Relaxed structures: ScAlO3

In ScAlO3, one Al atom in 8 was replaced by Hf or Ta. All runs used one cell of 40 atoms, in which the atoms and the lattice relaxed.

Hf substituting for Al in ScAlO3 (Pnma), 1 in 8, spin-polarized, relaxed in HSE06:
40
Lattice="-5.3156 0.0598 -4.9633 5.3148 -0.0019 -4.9623 0.0431 -7.2606 0.0425" pbc="T T T"
O 0.332 -1.862 -9.198
O -1.033 -4.046 -8.394
O -1.084 -6.701 -8.247
Sc 0.413 -5.377 -7.511
Sc -0.376 -1.814 -7.253
O -2.91 -5.373 -6.783
O 2.442 -5.397 -6.802
O 1.05 -3.173 -6.468
O 0.984 -0.402 -6.535
O -1.585 -3.151 -5.907
O 3.699 -3.114 -5.888
O -1.618 -0.429 -5.892
O 3.521 -0.407 -5.91
O -0.215 -5.408 -5.493
Sc 2.257 -1.809 -5.051
Sc -2.95 -1.819 -5.045
Al 0 0.029 -4.963
Al 0.021 -3.601 -4.942
Sc -2.214 -5.394 -4.832
Sc 2.992 -5.384 -4.839
O 0.257 -1.794 -4.39
O -3.478 -6.796 -3.973
O 1.661 -6.774 -3.991
O -3.657 -4.089 -3.995
O 1.627 -4.051 -3.976
O -1.008 -4.029 -3.415
O -0.942 -6.8 -3.348
O -2.4 -1.806 -3.081
O 2.952 -1.83 -3.1
Sc 0.418 -5.388 -2.63
Al -2.636 -3.6 -2.46
Al 2.679 -3.631 -2.46
Al -2.658 0.03 -2.482
Al 2.657 -0.001 -2.481
Sc -0.371 -1.826 -2.373
O 1.126 -0.502 -1.636
O 1.075 -3.156 -1.489
O -0.29 -5.34 -0.685
Al 0.022 -3.63 0.021
Hf 0 0 0

Hf substituting for Al in ScAlO3 (Pnma), 1 in 8, spin-polarized, relaxed in PBEsol:
40
Lattice="-5.3148 0.0397 -4.9654 5.3052 -0.0069 -4.955 0.0328 -7.2627 0.0241" pbc="T T T"
O 0.314 -1.879 -9.203
O -1.04 -4.073 -8.394
O -1.083 -6.717 -8.26
Sc 0.417 -5.397 -7.51
Sc -0.384 -1.829 -7.253
O -2.925 -5.401 -6.793
O 2.439 -5.419 -6.797
O 1.035 -3.192 -6.482
O 0.983 -0.418 -6.531
O -1.596 -3.175 -5.911
O 3.678 -3.14 -5.881
O 3.548 -0.464 -5.922
O -1.634 -0.445 -5.886
O -0.224 -5.425 -5.502
Sc -2.965 -1.851 -5.06
Sc 2.248 -1.826 -5.048
Al -0.005 0.016 -4.96
Al 0.012 -3.615 -4.948
Sc -2.225 -5.404 -4.849
Sc 2.988 -5.379 -4.837
O 0.247 -1.805 -4.395
O -3.525 -6.766 -3.974
O 1.657 -6.784 -4.01
O -3.655 -4.09 -4.015
O 1.619 -4.055 -3.985
O -0.96 -6.812 -3.365
O -1.012 -4.038 -3.415
O -2.416 -1.811 -3.1
O 2.948 -1.829 -3.103
Sc 0.408 -5.401 -2.643
Al -2.641 -3.611 -2.471
Al 2.669 -3.635 -2.465
Al -2.657 0.02 -2.483
Al 2.653 -0.003 -2.478
Sc -0.394 -1.833 -2.386
O 1.106 -0.513 -1.636
O 1.063 -3.157 -1.502
O -0.291 -5.351 -0.694
Al 0.016 -3.631 0.012
Hf 0 0 0

Hf substituting for Al in ScAlO3 (Pnma), 1 in 8, spin-polarized, relaxed in r2SCAN:
40
Lattice="-5.321 0.0475 -4.9716 5.318 -0.0043 -4.9682 0.0363 -7.2684 0.0317" pbc="T T T"
O 0.317 -1.876 -9.225
O -1.038 -4.06 -8.41
O -1.087 -6.725 -8.272
Sc 0.417 -5.392 -7.519
Sc -0.378 -1.825 -7.267
O -2.914 -5.394 -6.809
O 2.454 -5.415 -6.819
O 1.045 -3.195 -6.487
O 0.988 -0.406 -6.543
O -1.59 -3.175 -5.921
O 3.693 -3.138 -5.897
O -1.626 -0.432 -5.899
O 3.547 -0.436 -5.932
O -0.215 -5.423 -5.496
Sc -2.959 -1.842 -5.059
Sc 2.257 -1.82 -5.056
Al 0.017 -3.613 -4.954
Al -0.002 0.022 -4.97
Sc -2.223 -5.405 -4.853
Sc 2.993 -5.383 -4.849
O 0.248 -1.802 -4.412
O -3.513 -6.789 -3.976
O 1.66 -6.793 -4.009
O -3.659 -4.087 -4.012
O 1.624 -4.051 -3.987
O -0.955 -6.819 -3.365
O -1.012 -4.031 -3.421
O -2.421 -1.81 -3.089
O 2.947 -1.831 -3.099
Sc 0.411 -5.401 -2.641
Al -2.642 -3.61 -2.47
Al 2.677 -3.636 -2.468
Al -2.661 0.024 -2.486
Al 2.659 -0.002 -2.484
Sc -0.384 -1.833 -2.389
O 1.12 -0.5 -1.636
O 1.072 -3.166 -1.498
O -0.283 -5.35 -0.683
Al 0.018 -3.634 0.016
Hf 0 0 0

Ta substituting for Al in ScAlO3 (Pnma), 1 in 8, spin-polarized, relaxed in HSE06:
40
Lattice="-5.2756 0.0163 -5.0101 5.2503 0.0205 -4.9835 -0.0029 -7.2463 0.0268" pbc="T T T"
O 0.249 -1.884 -9.255
O -1.073 -4.119 -8.484
O -1.019 -6.844 -8.197
Sc 0.351 -5.386 -7.561
Sc -0.411 -1.768 -7.311
O -2.911 -5.388 -6.86
O 2.373 -5.395 -6.859
O 1.001 -3.17 -6.518
O 0.998 -0.436 -6.522
O -1.598 -3.164 -5.971
O 3.564 -0.466 -6.009
O 3.622 -3.124 -5.924
O -1.69 -0.433 -5.893
O -0.247 -5.418 -5.559
Sc -2.99 -1.875 -5.06
Sc 2.218 -1.791 -5.079
Al -0.014 -3.605 -4.983
Al -0.013 0.018 -4.997
Sc -2.246 -5.419 -4.888
Sc 2.962 -5.335 -4.907
O 0.219 -1.792 -4.408
O 1.662 -6.777 -4.074
O -3.592 -6.744 -3.958
O -3.65 -4.086 -4.043
O 1.57 -4.045 -3.995
O -1.026 -6.773 -3.445
O -1.029 -4.04 -3.449
O -2.402 -1.815 -3.108
O 2.883 -1.821 -3.107
Sc 0.383 -5.441 -2.656
Al -2.639 -3.615 -2.492
Al 2.624 -3.613 -2.478
Al -2.638 0.008 -2.505
Al 2.625 0.01 -2.492
Sc -0.379 -1.823 -2.405
O 0.991 -0.366 -1.77
O 1.045 -3.091 -1.483
O -0.277 -5.325 -0.711
Al -0.001 -3.623 0.013
Ta 0 0 0

Ta substituting for Al in ScAlO3 (Pnma), 1 in 8, spin-polarized, relaxed in PBEsol:
40
Lattice="-5.2844 0.0157 -5.0032 5.2601 0.0253 -4.9776 -0.0067 -7.2318 0.03" pbc="T T T"
O 0.246 -1.861 -9.243
O -1.072 -4.104 -8.468
O -1.016 -6.835 -8.194
Sc 0.361 -5.371 -7.554
Sc -0.417 -1.766 -7.297
O 2.38 -5.383 -6.85
O -2.915 -5.379 -6.849
O 1 -3.161 -6.516
O 1 -0.43 -6.525
O -1.603 -3.155 -5.96
O 3.576 -0.456 -5.983
O 3.625 -3.115 -5.906
O -1.695 -0.424 -5.88
O -0.25 -5.405 -5.549
Sc -3 -1.868 -5.05
Sc 2.216 -1.785 -5.066
Al -0.016 -3.595 -4.975
Al -0.012 0.021 -4.99
Sc -2.247 -5.406 -4.884
Sc 2.969 -5.322 -4.901
O 0.219 -1.785 -4.402
O 1.664 -6.767 -4.07
O -3.607 -6.735 -3.968
O -3.656 -4.075 -4.045
O 1.572 -4.036 -3.99
O -1.031 -6.761 -3.426
O -1.031 -4.03 -3.435
O -2.411 -1.808 -3.101
O 2.884 -1.811 -3.102
Sc 0.386 -5.425 -2.654
Al -2.646 -3.608 -2.487
Al 2.627 -3.603 -2.474
Al -2.642 0.008 -2.502
Al 2.63 0.013 -2.489
Sc -0.392 -1.82 -2.396
O 0.985 -0.355 -1.757
O 1.041 -3.087 -1.483
O -0.277 -5.33 -0.707
Al -0.003 -3.616 0.015
Ta 0 0 0

Ta substituting for Al in ScAlO3 (Pnma), 1 in 8, spin-polarized, relaxed in r2SCAN:
40
Lattice="-5.288 0.0174 -5.0096 5.2689 0.0266 -4.9896 -0.0064 -7.2441 0.0321" pbc="T T T"
O 0.244 -1.872 -9.262
O -1.07 -4.102 -8.483
O -1.029 -6.836 -8.21
Sc 0.359 -5.378 -7.561
Sc -0.411 -1.771 -7.31
O -2.911 -5.385 -6.865
O 2.39 -5.389 -6.868
O 1.006 -3.171 -6.523
O 1.002 -0.422 -6.535
O -1.602 -3.164 -5.97
O 3.574 -0.446 -6
O 3.636 -3.12 -5.925
O -1.686 -0.42 -5.897
O -0.243 -5.412 -5.549
Sc -3.001 -1.861 -5.059
Sc 2.225 -1.788 -5.076
Al -0.013 -3.6 -4.984
Al -0.01 0.022 -5
Sc -2.25 -5.412 -4.891
Sc 2.976 -5.34 -4.908
O 0.217 -1.788 -4.418
O 1.66 -6.78 -4.07
O -3.599 -6.755 -3.967
O -3.661 -4.081 -4.042
O 1.576 -4.036 -3.997
O -1.027 -6.778 -3.432
O -1.032 -4.029 -3.444
O -2.416 -1.811 -3.099
O 2.885 -1.815 -3.102
Sc 0.385 -5.43 -2.657
Al -2.647 -3.613 -2.489
Al 2.631 -3.609 -2.479
Al -2.644 0.009 -2.505
Al 2.634 0.013 -2.495
Sc -0.384 -1.823 -2.406
O 1.004 -0.364 -1.757
O 1.045 -3.098 -1.484
O -0.269 -5.329 -0.705
Al -0.003 -3.622 0.016
Ta 0 0 0
